Relaxed structures: Cs4RbKSb2

One point defect at a time was put into Cs4RbKSb2: K-on-Rb antisite; Sb vacancy (next to 8 Cs and 3 Rb); Sb vacancy (next to 8 Cs and 3 K). The perfect cell has 32 atoms. Its lattice was held, and the atoms relaxed.

Cs4RbKSb2 (P-6m2), relaxed in r2SCAN (VASP):
{"group": "P-6m2", "cell": {"a": 6.351, "c": 11.992}, "sites": [["Cs", "2g", 0, 0, 0.1655], ["Cs", "2i", "2/3", "1/3", 0.3344], ["K", "1d", "1/3", "2/3", 0.5], ["Rb", "1c", "1/3", "2/3", 0], ["Sb", "1b", 0, 0, 0.5], ["Sb", "1e", "2/3", "1/3", 0]]}

A neutral K-on-Rb antisite in Cs4RbKSb2 (P-6m2), 32-atom cell, relaxed in r2SCAN (VASP):
{"group": "P-6m2", "cell": {"a": 12.703, "c": 11.992}, "sites": [["Cs", "2h", "1/3", "2/3", 0.1662], ["Cs", "2i", "2/3", "1/3", 0.3341], ["Cs", "6n", 0.1659, 0.3317, 0.3346], ["Cs", "6n", 0.3323, 0.1661, 0.1653], ["K", "1a", 0, 0, 0], ["K", "1b", 0, 0, 0.5], ["K", "3k", 0.5001, 0.0001, 0.5], ["Rb", "3j", 0.5001, 0.0001, 0], ["Sb", "1d", "1/3", "2/3", 0.5], ["Sb", "1e", "2/3", "1/3", 0], ["Sb", "3j", 0.1641, 0.3283, 0], ["Sb", "3k", 0.3332, 0.1666, 0.5]]}

A neutral K-on-Rb antisite in Cs4RbKSb2 (P-6m2), 32-atom cell, relaxed in PBEsol (VASP):
{"group": "P-6m2", "cell": {"a": 12.505, "c": 11.751}, "sites": [["Cs", "2g", 0, 0, 0.1666], ["Cs", "2h", "1/3", "2/3", 0.3336], ["Cs", "6n", 0.3347, 0.1673, 0.334], ["Cs", "6n", 0.5005, 0.001, 0.1658], ["K", "1e", "2/3", "1/3", 0], ["K", "1f", "2/3", "1/3", 0.5], ["K", "3k", 0.1667, 0.3334, 0.5], ["Rb", "3j", 0.1667, 0.3334, 0], ["Sb", "1b", 0, 0, 0.5], ["Sb", "1c", "1/3", "2/3", 0], ["Sb", "3j", 0.3381, 0.169, 0], ["Sb", "3k", 0.5001, 0.0002, 0.5]]}

A neutral Sb vacancy (next to 8 Cs and 3 Rb) in Cs4RbKSb2 (P-6m2), 32-atom cell, spin-polarized, relaxed in r2SCAN (VASP):
{"group": "P-6m2", "cell": {"a": 12.703, "c": 11.992}, "sites": [["Cs", "2h", "1/3", "2/3", 0.1645], ["Cs", "2i", "2/3", "1/3", 0.3365], ["Cs", "6n", 0.1694, 0.3388, 0.3365], ["Cs", "6n", 0.3002, 0.1501, 0.1746], ["K", "1b", 0, 0, 0.5], ["K", "3k", 0.5006, 0.0012, 0.5], ["Rb", "1a", 0, 0, 0], ["Rb", "3j", 0.5038, 0.0077, 0], ["Sb", "1d", "1/3", "2/3", 0.5], ["Sb", "3j", 0.1683, 0.3366, 0], ["Sb", "3k", 0.3376, 0.1688, 0.5]]}

A neutral Sb vacancy (next to 8 Cs and 3 Rb) in Cs4RbKSb2 (P-6m2), 32-atom cell, spin-polarized, relaxed in PBEsol (VASP):
{"group": "P-6m2", "cell": {"a": 12.505, "c": 11.751}, "sites": [["Cs", "2g", 0, 0, 0.3345], ["Cs", "2i", "2/3", "1/3", 0.1644], ["Cs", "6n", 0.1833, 0.3665, 0.1752], ["Cs", "6n", 0.5038, 0.0075, 0.336], ["K", "1d", "1/3", "2/3", 0.5], ["K", "3k", 0.3315, 0.1657, 0.5], ["Rb", "1c", "1/3", "2/3", 0], ["Rb", "3j", 0.3235, 0.1618, 0], ["Sb", "1f", "2/3", "1/3", 0.5], ["Sb", "3j", 0.5011, 0.0022, 0], ["Sb", "3k", 0.1652, 0.3303, 0.5]]}

A neutral Sb vacancy (next to 8 Cs and 3 K) in Cs4RbKSb2 (P-6m2), 32-atom cell, relaxed in r2SCAN (VASP):
{"group": "P-6m2", "cell": {"a": 12.703, "c": 11.992}, "sites": [["Cs", "2g", 0, 0, 0.3324], ["Cs", "2i", "2/3", "1/3", 0.1636], ["Cs", "6n", 0.0237, 0.5118, 0.3273], ["Cs", "6n", 0.1638, 0.3276, 0.1641], ["K", "1d", "1/3", "2/3", 0.5], ["K", "3k", 0.3247, 0.1624, 0.5], ["Rb", "1c", "1/3", "2/3", 0], ["Rb", "3j", 0.334, 0.167, 0], ["Sb", "1a", 0, 0, 0], ["Sb", "3j", 0.5002, 0.0004, 0], ["Sb", "3k", 0.1667, 0.3335, 0.5]]}

A neutral Sb vacancy (next to 8 Cs and 3 K) in Cs4RbKSb2 (P-6m2), 32-atom cell, relaxed in PBEsol (VASP):
{"group": "P-6m2", "cell": {"a": 12.505, "c": 11.751}, "sites": [["Cs", "2h", "1/3", "2/3", 0.1651], ["Cs", "2i", "2/3", "1/3", 0.333], ["Cs", "6n", 0.1536, 0.3073, 0.3265], ["Cs", "6n", 0.34, 0.17, 0.1645], ["K", "1b", 0, 0, 0.5], ["K", "3k", 0.5023, 0.0045, 0.5], ["Rb", "1a", 0, 0, 0], ["Rb", "3j", 0.0008, 0.5004, 0], ["Sb", "1e", "2/3", "1/3", 0], ["Sb", "3j", 0.167, 0.3341, 0], ["Sb", "3k", 0.3333, 0.1667, 0.5]]}
